Relaxed structures: ZnSnSb2

Biaxial strain was applied to ZnSnSb2 in the (001) plane. Positive strain is tensile. The atoms and the rest of the lattice relaxed, so that the only stress is the imposed one.

ZnSnSb2 (I-42d), relaxed in optPBE-vdW (VASP):
{"group": "I-42d", "cell": {"a": 6.415, "c": 12.902}, "sites": [["Sb", "8d", 0.2239, 0.75, 0.125], ["Sn", "4b", 0, 0, 0.5], ["Zn", "4a", 0, 0, 0]]}

ZnSnSb2 (I-42d), relaxed in AM05 (VASP):
{"group": "I-42d", "cell": {"a": 6.295, "c": 12.653}, "sites": [["Sb", "8d", 0.2227, 0.75, 0.125], ["Sn", "4b", 0, 0, 0.5], ["Zn", "4a", 0, 0, 0]]}

ZnSnSb2 (I-42d), +1.2% biaxial strain in the (001) plane, relaxed in r2SCAN (our DFT code):
{"group": "I-42d", "cell": {"a": 6.387, "c": 12.524}, "sites": [["Sb", "8d", 0.2251, 0.75, 0.125], ["Sn", "4b", 0, 0, 0.5], ["Zn", "4a", 0, 0, 0]]}

ZnSnSb2 (I-42d), +1.2% biaxial strain in the (001) plane, relaxed in optPBE-vdW (VASP):
{"group": "I-42d", "cell": {"a": 6.492, "c": 12.743}, "sites": [["Sb", "8d", 0.225, 0.75, 0.125], ["Sn", "4b", 0, 0, 0.5], ["Zn", "4a", 0, 0, 0]]}

ZnSnSb2 (I-42d), +1.2% biaxial strain in the (001) plane, relaxed in AM05 (VASP):
{"group": "I-42d", "cell": {"a": 6.371, "c": 12.497}, "sites": [["Sb", "8d", 0.2238, 0.75, 0.125], ["Sn", "4b", 0, 0, 0.5], ["Zn", "4a", 0, 0, 0]]}

ZnSnSb2 (I-42d), +1.2% biaxial strain in the (001) plane, relaxed in HSE06 (VASP):
{"group": "I-42d", "cell": {"a": 6.396, "c": 12.534}, "sites": [["Sb", "8d", 0.2286, 0.75, 0.125], ["Sn", "4b", 0, 0, 0.5], ["Zn", "4a", 0, 0, 0]]}

ZnSnSb2 (I-42d), +1.2% biaxial strain in the (001) plane, relaxed in LDA (CP2K):
{"group": "I-42d", "cell": {"a": 6.288, "c": 12.316}, "sites": [["Sb", "8d", 0.2247, 0.75, 0.125], ["Sn", "4b", 0, 0, 0.5], ["Zn", "4a", 0, 0, 0]]}

ZnSnSb2 (I-42d), +2.4% biaxial strain in the (001) plane, relaxed in r2SCAN (our DFT code):
{"group": "I-42d", "cell": {"a": 6.463, "c": 12.379}, "sites": [["Sb", "8d", 0.2261, 0.75, 0.125], ["Sn", "4b", 0, 0, 0.5], ["Zn", "4a", 0, 0, 0]]}

ZnSnSb2 (I-42d), +2.4% biaxial strain in the (001) plane, relaxed in optPBE-vdW (VASP):
{"group": "I-42d", "cell": {"a": 6.569, "c": 12.588}, "sites": [["Sb", "8d", 0.226, 0.75, 0.125], ["Sn", "4b", 0, 0, 0.5], ["Zn", "4a", 0, 0, 0]]}

ZnSnSb2 (I-42d), +2.4% biaxial strain in the (001) plane, relaxed in AM05 (VASP):
{"group": "I-42d", "cell": {"a": 6.446, "c": 12.349}, "sites": [["Sb", "8d", 0.2249, 0.75, 0.125], ["Sn", "4b", 0, 0, 0.5], ["Zn", "4a", 0, 0, 0]]}

ZnSnSb2 (I-42d), +2.4% biaxial strain in the (001) plane, relaxed in HSE06 (VASP):
{"group": "I-42d", "cell": {"a": 6.472, "c": 12.385}, "sites": [["Sb", "8d", 0.23, 0.75, 0.125], ["Sn", "4b", 0, 0, 0.5], ["Zn", "4a", 0, 0, 0]]}

ZnSnSb2 (I-42d), +2.4% biaxial strain in the (001) plane, relaxed in LDA (CP2K):
{"group": "I-42d", "cell": {"a": 6.362, "c": 12.167}, "sites": [["Sb", "8d", 0.2256, 0.75, 0.125], ["Sn", "4b", 0, 0, 0.5], ["Zn", "4a", 0, 0, 0]]}

ZnSnSb2 (I-42d), +3.6% biaxial strain in the (001) plane, relaxed in r2SCAN (our DFT code):
{"group": "I-42d", "cell": {"a": 6.539, "c": 12.228}, "sites": [["Sb", "8d", 0.2272, 0.75, 0.125], ["Sn", "4b", 0, 0, 0.5], ["Zn", "4a", 0, 0, 0]]}

ZnSnSb2 (I-42d), +3.6% biaxial strain in the (001) plane, relaxed in PBEsol (our DFT code):
{"group": "I-42d", "cell": {"a": 6.499, "c": 12.137}, "sites": [["Sb", "8d", 0.2251, 0.75, 0.125], ["Sn", "4b", 0, 0, 0.5], ["Zn", "4a", 0, 0, 0]]}

ZnSnSb2 (I-42d), +3.6% biaxial strain in the (001) plane, relaxed in optPBE-vdW (VASP):
{"group": "I-42d", "cell": {"a": 6.646, "c": 12.432}, "sites": [["Sb", "8d", 0.2272, 0.75, 0.125], ["Sn", "4b", 0, 0, 0.5], ["Zn", "4a", 0, 0, 0]]}

ZnSnSb2 (I-42d), +3.6% biaxial strain in the (001) plane, relaxed in AM05 (VASP):
{"group": "I-42d", "cell": {"a": 6.522, "c": 12.197}, "sites": [["Sb", "8d", 0.226, 0.75, 0.125], ["Sn", "4b", 0, 0, 0.5], ["Zn", "4a", 0, 0, 0]]}

ZnSnSb2 (I-42d), +3.6% biaxial strain in the (001) plane, relaxed in HSE06 (VASP):
{"group": "I-42d", "cell": {"a": 6.548, "c": 12.238}, "sites": [["Sb", "8d", 0.2312, 0.75, 0.125], ["Sn", "4b", 0, 0, 0.5], ["Zn", "4a", 0, 0, 0]]}

ZnSnSb2 (I-42d), +3.6% biaxial strain in the (001) plane, relaxed in LDA (CP2K):
{"group": "I-42d", "cell": {"a": 6.437, "c": 12.015}, "sites": [["Sb", "8d", 0.2266, 0.75, 0.125], ["Sn", "4b", 0, 0, 0.5], ["Zn", "4a", 0, 0, 0]]}

ZnSnSb2 (I-42d), +3.6% biaxial strain in the (001) plane, other dimensions held, relaxed in r2SCAN (our DFT code):
{"group": "I-42d", "cell": {"a": 6.539, "c": 12.67}, "sites": [["Sb", "8d", 0.2275, 0.75, 0.125], ["Sn", "4b", 0, 0, 0.5], ["Zn", "4a", 0, 0, 0]]}

ZnSnSb2 (I-42d), +3.6% biaxial strain in the (001) plane, other dimensions held, relaxed in PBEsol (our DFT code):
{"group": "I-42d", "cell": {"a": 6.499, "c": 12.617}, "sites": [["Sb", "8d", 0.2254, 0.75, 0.125], ["Sn", "4b", 0, 0, 0.5], ["Zn", "4a", 0, 0, 0]]}

ZnSnSb2 (I-42d), +3.6% biaxial strain in the (001) plane, other dimensions held, relaxed in optPBE-vdW (VASP):
{"group": "I-42d", "cell": {"a": 6.646, "c": 12.902}, "sites": [["Sb", "8d", 0.2274, 0.75, 0.125], ["Sn", "4b", 0, 0, 0.5], ["Zn", "4a", 0, 0, 0]]}

ZnSnSb2 (I-42d), +3.6% biaxial strain in the (001) plane, other dimensions held, relaxed in AM05 (VASP):
{"group": "I-42d", "cell": {"a": 6.522, "c": 12.652}, "sites": [["Sb", "8d", 0.2263, 0.75, 0.125], ["Sn", "4b", 0, 0, 0.5], ["Zn", "4a", 0, 0, 0]]}

ZnSnSb2 (I-42d), +3.6% biaxial strain in the (001) plane, other dimensions held, relaxed in HSE06 (VASP):
{"group": "I-42d", "cell": {"a": 6.548, "c": 12.68}, "sites": [["Sb", "8d", 0.2313, 0.75, 0.125], ["Sn", "4b", 0, 0, 0.5], ["Zn", "4a", 0, 0, 0]]}

ZnSnSb2 (I-42d), +3.6% biaxial strain in the (001) plane, other dimensions held, relaxed in LDA (CP2K):
{"group": "I-42d", "cell": {"a": 6.437, "c": 12.464}, "sites": [["Sb", "8d", 0.2265, 0.75, 0.125], ["Sn", "4b", 0, 0, 0.5], ["Zn", "4a", 0, 0, 0]]}
